Relaxed structures: NiSiP2

In NiSiP2, a fraction x of the Ni atoms was replaced by Co. Every composition used one cell of 12 atoms with 3 of these sites, and the atoms and the lattice relaxed.

NiSiP2 (C2), relaxed in r2SCAN (our DFT code):
{"group": "C2", "cell": {"a": 4.921, "b": 4.924, "c": 5.51, "beta": 90.05}, "sites": [["Ni", "2a", 0, 0.9999, 0], ["P", "4c", 0.25, 0.7501, 0.7587], ["Si", "2b", 0, 0.4999, 0.5]]}

NiSiP2 (C2), relaxed in PBEsol (our DFT code):
{"group": "C2", "cell": {"a": 4.889, "b": 4.889, "c": 5.514, "beta": 90.06}, "sites": [["Ni", "2a", 0, 0, 0], ["P", "4c", 0.2499, 0.7502, 0.7605], ["Si", "2b", 0, 0.4997, 0.5]]}

NiSiP2 (C2), relaxed in vdW-DF2 (VASP):
{"group": "C2", "cell": {"a": 5.079, "b": 5.079, "c": 5.648, "beta": 90.05}, "sites": [["Ni", "2a", 0, 0.9999, 0], ["P", "4c", 0.2499, 0.7501, 0.7549], ["Si", "2b", 0, 0.4998, 0.5]]}

CoNi2Si3P6 (C2), relaxed in PBEsol (our DFT code):
{"group": "C2", "cell": {"a": 11.908, "b": 4.916, "c": 7.33, "beta": 113.28}, "sites": [["Co", "2a", 0, 0.0039, 0], ["Ni", "4c", 0.1637, 0.4981, 0.3262], ["P", "4c", 0.0018, 0.2457, 0.2435], ["P", "4c", 0.1599, 0.7557, 0.0832], ["P", "4c", 0.1719, 0.7485, 0.576], ["Si", "2b", 0, 0.994, 0.5], ["Si", "4c", 0.1672, 0.5031, 0.8311]]}

CoNi2Si3P6 (C2), relaxed in vdW-DF2 (VASP):
{"group": "C2", "cell": {"a": 12.262, "b": 5.098, "c": 7.561, "beta": 112.9}, "sites": [["Co", "2a", 0, 0.0012, 0], ["Ni", "4c", 0.1653, 0.4994, 0.3299], ["P", "4c", 0.0013, 0.2462, 0.245], ["P", "4c", 0.1625, 0.7548, 0.0833], ["P", "4c", 0.169, 0.749, 0.5804], ["Si", "2b", 0, 0.9963, 0.5], ["Si", "4c", 0.1665, 0.5019, 0.8325]]}

CoNi2Si3P6 (C2), relaxed in HSE06 (our DFT code):
{"group": "C2", "cell": {"a": 12.057, "b": 4.834, "c": 7.433, "beta": 114.69}, "sites": [["Co", "2a", 0, 0.0233, 0], ["Ni", "4c", 0.1587, 0.4924, 0.3177], ["P", "4c", 0.0044, 0.2428, 0.7524], ["P", "4c", 0.1571, 0.7576, 0.076], ["P", "4c", 0.172, 0.7461, 0.5737], ["Si", "2b", 0, 0.9858, 0.5], ["Si", "4c", 0.1705, 0.5065, 0.8297]]}

Co2NiSi3P6 (C2), relaxed in PBEsol (our DFT code):
{"group": "C2", "cell": {"a": 11.804, "b": 4.935, "c": 7.287, "beta": 112.5}, "sites": [["Co", "4c", 0.1697, 0.1681, 0.3411], ["Ni", "2a", 0, 0.6633, 0], ["P", "4c", 0.0082, 0.9212, 0.2465], ["P", "4c", 0.1632, 0.4111, 0.094], ["P", "4c", 0.1712, 0.4182, 0.5812], ["Si", "2b", 0, 0.6724, 0.5], ["Si", "4c", 0.1661, 0.1636, 0.8359]]}

Co2NiSi3P6 (C2), relaxed in HSE06 (our DFT code):
{"group": "C2", "cell": {"a": 11.98, "b": 4.916, "c": 7.351, "beta": 115.81}, "sites": [["Co", "4c", 0.1494, 0.1599, 0.2986], ["Ni", "2a", 0, 0.695, 0], ["P", "4c", 0.0059, 0.9057, 0.7442], ["P", "4c", 0.1622, 0.4279, 0.0732], ["P", "4c", 0.1803, 0.4105, 0.5643], ["Si", "2b", 0, 0.6389, 0.5], ["Si", "4c", 0.17, 0.179, 0.8234]]}

CoSiP2 (C2), relaxed in r2SCAN (our DFT code):
{"group": "C2", "cell": {"a": 4.969, "b": 4.974, "c": 5.321, "beta": 90.12}, "sites": [["Co", "2a", 0, 0.9996, 0], ["P", "4c", 0.2498, 0.2503, 0.2336], ["Si", "2b", 0, 0.4998, 0.5]]}

CoSiP2 (C2), relaxed in PBEsol (our DFT code):
{"group": "C2", "cell": {"a": 4.942, "b": 4.944, "c": 5.318, "beta": 90.15}, "sites": [["Co", "2a", 0, 0.9995, 0], ["P", "4c", 0.2497, 0.2503, 0.2318], ["Si", "2b", 0, 0.4999, 0.5]]}

CoSiP2 (C2), relaxed in vdW-DF2 (VASP):
{"group": "C2", "cell": {"a": 5.111, "b": 5.114, "c": 5.484, "beta": 90.11}, "sites": [["Co", "2a", 0, 0.9996, 0], ["P", "4c", 0.2498, 0.2502, 0.2378], ["Si", "2b", 0, 0.4999, 0.5]]}
